Relaxed structures: TiO

In TiO, one Ti atom in 18 (6-fold site) was replaced by Na, In or Ta. All runs used one cell of 36 atoms, in which the atoms and the lattice relaxed.

TiO (P-62m), relaxed in r2SCAN+SOC:
{"group": "P-62m", "cell": {"a": 4.978, "c": 2.867}, "sites": [["O", "3g", 0, 0.3943, 0.5], ["Ti", "1b", 0, 0, 0.5], ["Ti", "2c", "1/3", "2/3", 0]]}

Na substituting for Ti (6-fold site) in TiO (P-62m), 1 in 18, relaxed in r2SCAN:
{"group": "R3", "cell": {"a": 8.663, "c": 17.176}, "sites": [["Na", "3a", 0, 0, 0.7503], ["O", "9b", 0.1957, 0.4576, 0.5031], ["O", "9b", 0.1965, 0.4574, 0.3307], ["O", "9b", 0.2014, 0.0728, 0.3327], ["O", "9b", 0.2019, 0.4631, 0.6672], ["O", "9b", 0.2022, 0.0731, 0.5007], ["O", "9b", 0.2029, 0.4635, 0.8323], ["Ti", "3a", 0, 0, 0.0828], ["Ti", "3a", 0, 0, 0.249], ["Ti", "3a", 0, 0, 0.4169], ["Ti", "3a", 0, 0, 0.5852], ["Ti", "3a", 0, 0, 0.9159], ["Ti", "9b", 0.0001, 0.3324, 0.25], ["Ti", "9b", 0.0015, 0.668, 0.3323], ["Ti", "9b", 0.0021, 0.6684, 0.501], ["Ti", "9b", 0.0047, 0.338, 0.0833]]}

Na substituting for Ti (6-fold site) in TiO (P-62m), 1 in 18, relaxed in PBEsol:
{"group": "R3", "cell": {"a": 8.621, "c": 17.021}, "sites": [["Na", "3a", 0, 0, 0.7503], ["O", "9b", 0.1956, 0.4578, 0.5033], ["O", "9b", 0.1965, 0.4577, 0.3306], ["O", "9b", 0.2011, 0.0722, 0.3328], ["O", "9b", 0.2019, 0.4634, 0.6672], ["O", "9b", 0.2019, 0.0726, 0.5007], ["O", "9b", 0.2028, 0.0724, 0.1656], ["Ti", "3a", 0, 0, 0.0827], ["Ti", "3a", 0, 0, 0.249], ["Ti", "3a", 0, 0, 0.417], ["Ti", "3a", 0, 0, 0.5851], ["Ti", "3a", 0, 0, 0.916], ["Ti", "9b", 0.0001, 0.3294, 0.4166], ["Ti", "9b", 0.0002, 0.3321, 0.25], ["Ti", "9b", 0.0014, 0.6679, 0.3325], ["Ti", "9b", 0.0019, 0.6683, 0.5008]]}

Na substituting for Ti (6-fold site) in TiO (P-62m), 1 in 18, relaxed in r2SCAN+SOC:
{"group": "R3", "cell": {"a": 8.663, "c": 17.174}, "sites": [["Na", "3a", 0, 0, 0.417], ["O", "9b", 0.1957, 0.4576, 0.1697], ["O", "9b", 0.1965, 0.4574, 0.9974], ["O", "9b", 0.2014, 0.0728, 0.9994], ["O", "9b", 0.2019, 0.4631, 0.3338], ["O", "9b", 0.2022, 0.0732, 0.1674], ["O", "9b", 0.2029, 0.4636, 0.499], ["Ti", "3a", 0, 0, 0.0836], ["Ti", "3a", 0, 0, 0.2519], ["Ti", "3a", 0, 0, 0.5825], ["Ti", "3a", 0, 0, 0.7494], ["Ti", "3a", 0, 0, 0.9156], ["Ti", "9b", 0.0001, 0.3324, "11/12"], ["Ti", "9b", 0.0015, 0.6679, 0.999], ["Ti", "9b", 0.0021, 0.6684, 0.1677], ["Ti", "9b", 0.0048, 0.338, 0.75]]}

In substituting for Ti (6-fold site) in TiO (P-62m), 1 in 18, relaxed in r2SCAN:
{"group": "R3", "cell": {"a": 8.654, "c": 17.55}, "sites": [["In", "3a", 0, 0, 0.7503], ["O", "9b", 0.1962, 0.4573, 0.5096], ["O", "9b", 0.1973, 0.4562, 0.3243], ["O", "9b", 0.2011, 0.0709, 0.3335], ["O", "9b", 0.2018, 0.4632, 0.6683], ["O", "9b", 0.2021, 0.0722, 0.1655], ["O", "9b", 0.2023, 0.4632, 0.1655], ["Ti", "3a", 0, 0, 0.0836], ["Ti", "3a", 0, 0, 0.2494], ["Ti", "3a", 0, 0, 0.4162], ["Ti", "3a", 0, 0, 0.5795], ["Ti", "3a", 0, 0, 0.9212], ["Ti", "9b", 0.0001, 0.3296, 0.2499], ["Ti", "9b", 0.0004, 0.6669, 0.5004], ["Ti", "9b", 0.0005, 0.3337, 0.75], ["Ti", "9b", 0.0012, 0.6671, 0.9997]]}

In substituting for Ti (6-fold site) in TiO (P-62m), 1 in 18, relaxed in PBEsol:
{"group": "R3", "cell": {"a": 8.614, "c": 17.4}, "sites": [["In", "3a", 0, 0, 0.417], ["O", "9b", 0.1955, 0.4567, 0.1767], ["O", "9b", 0.1967, 0.4554, 0.9906], ["O", "9b", 0.2007, 0.0703, 0.0002], ["O", "9b", 0.2014, 0.4632, 0.3352], ["O", "9b", 0.2018, 0.0719, 0.832], ["O", "9b", 0.2019, 0.4634, 0.8321], ["Ti", "3a", 0, 0, 0.0829], ["Ti", "3a", 0, 0, 0.2461], ["Ti", "3a", 0, 0, 0.588], ["Ti", "3a", 0, 0, 0.7502], ["Ti", "3a", 0, 0, 0.9159], ["Ti", "9b", 0.0001, 0.6665, 0.8337], ["Ti", "9b", 0.0006, 0.3336, 0.0833], ["Ti", "9b", 0.0014, 0.6673, 0.6664], ["Ti", "9b", 0.0044, 0.3376, 0.5832]]}

In substituting for Ti (6-fold site) in TiO (P-62m), 1 in 18, relaxed in r2SCAN+SOC:
{"group": "R3", "cell": {"a": 8.652, "c": 17.551}, "sites": [["In", "3a", 0, 0, 0.7503], ["O", "9b", 0.1962, 0.4575, 0.5095], ["O", "9b", 0.1973, 0.4564, 0.3243], ["O", "9b", 0.2012, 0.0709, 0.3334], ["O", "9b", 0.2018, 0.4632, 0.6683], ["O", "9b", 0.2021, 0.0722, 0.1656], ["O", "9b", 0.2023, 0.4632, 0.1655], ["Ti", "3a", 0, 0, 0.0836], ["Ti", "3a", 0, 0, 0.2494], ["Ti", "3a", 0, 0, 0.4162], ["Ti", "3a", 0, 0, 0.5794], ["Ti", "3a", 0, 0, 0.9212], ["Ti", "9b", 0.0001, 0.3296, 0.2499], ["Ti", "9b", 0.0005, 0.6669, 0.5004], ["Ti", "9b", 0.0006, 0.3339, 0.75], ["Ti", "9b", 0.0011, 0.667, 0.9997]]}

Ta substituting for Ti (6-fold site) in TiO (P-62m), 1 in 18, relaxed in r2SCAN:
{"group": "R3", "cell": {"a": 8.628, "c": 17.353}, "sites": [["O", "9b", 0.2009, 0.4644, 0.166], ["O", "9b", 0.2011, 0.4649, 0.0001], ["O", "9b", 0.2011, 0.0707, 0.6654], ["O", "9b", 0.2012, 0.0707, 0.8346], ["O", "9b", 0.2016, 0.4644, 0.6672], ["O", "9b", 0.2017, 0.0703, 0.1668], ["Ta", "3a", 0, 0, 0.75], ["Ti", "3a", 0, 0, 0.0838], ["Ti", "3a", 0, 0, 0.2501], ["Ti", "3a", 0, 0, 0.4162], ["Ti", "3a", 0, 0, 0.5807], ["Ti", "3a", 0, 0, 0.9192], ["Ti", "9b", 0.0002, 0.6655, 0.6665], ["Ti", "9b", 0.0005, 0.6657, 0.8335], ["Ti", "9b", 0.0007, 0.3336, 0.9167], ["Ti", "9b", 0.0007, 0.3324, 0.0833]]}

Ta substituting for Ti (6-fold site) in TiO (P-62m), 1 in 18, relaxed in PBEsol:
{"group": "R3", "cell": {"a": 8.594, "c": 17.169}, "sites": [["O", "9b", 0.2008, 0.4645, 0.166], ["O", "9b", 0.2011, 0.465, 0.0001], ["O", "9b", 0.2012, 0.4646, 0.6672], ["O", "9b", 0.2015, 0.0706, 0.6652], ["O", "9b", 0.2015, 0.0698, 0.1668], ["O", "9b", 0.2015, 0.0705, 0.8347], ["Ta", "3a", 0, 0, 0.75], ["Ti", "3a", 0, 0, 0.0838], ["Ti", "3a", 0, 0, 0.2501], ["Ti", "3a", 0, 0, 0.4162], ["Ti", "3a", 0, 0, 0.5807], ["Ti", "3a", 0, 0, 0.9192], ["Ti", "9b", 0.0003, 0.6656, 0.6666], ["Ti", "9b", 0.0006, 0.6659, 0.8334], ["Ti", "9b", 0.0008, 0.3325, 0.0833], ["Ti", "9b", 0.0008, 0.3338, 0.9167]]}

Ta substituting for Ti (6-fold site) in TiO (P-62m), 1 in 18, relaxed in r2SCAN+SOC:
{"group": "R3", "cell": {"a": 8.628, "c": 17.354}, "sites": [["O", "9b", 0.2009, 0.4644, 0.166], ["O", "9b", 0.2011, 0.0707, 0.6654], ["O", "9b", 0.2011, 0.4648, 0.0001], ["O", "9b", 0.2011, 0.0707, 0.8346], ["O", "9b", 0.2016, 0.4644, 0.6672], ["O", "9b", 0.2018, 0.0703, 0.1668], ["Ta", "3a", 0, 0, 0.75], ["Ti", "3a", 0, 0, 0.0838], ["Ti", "3a", 0, 0, 0.2501], ["Ti", "3a", 0, 0, 0.4162], ["Ti", "3a", 0, 0, 0.5807], ["Ti", "3a", 0, 0, 0.9192], ["Ti", "9b", 0.0001, 0.6655, 0.6665], ["Ti", "9b", 0.0005, 0.6657, 0.8335], ["Ti", "9b", 0.0007, 0.3336, 0.9167], ["Ti", "9b", 0.0007, 0.3324, 0.0833]]}
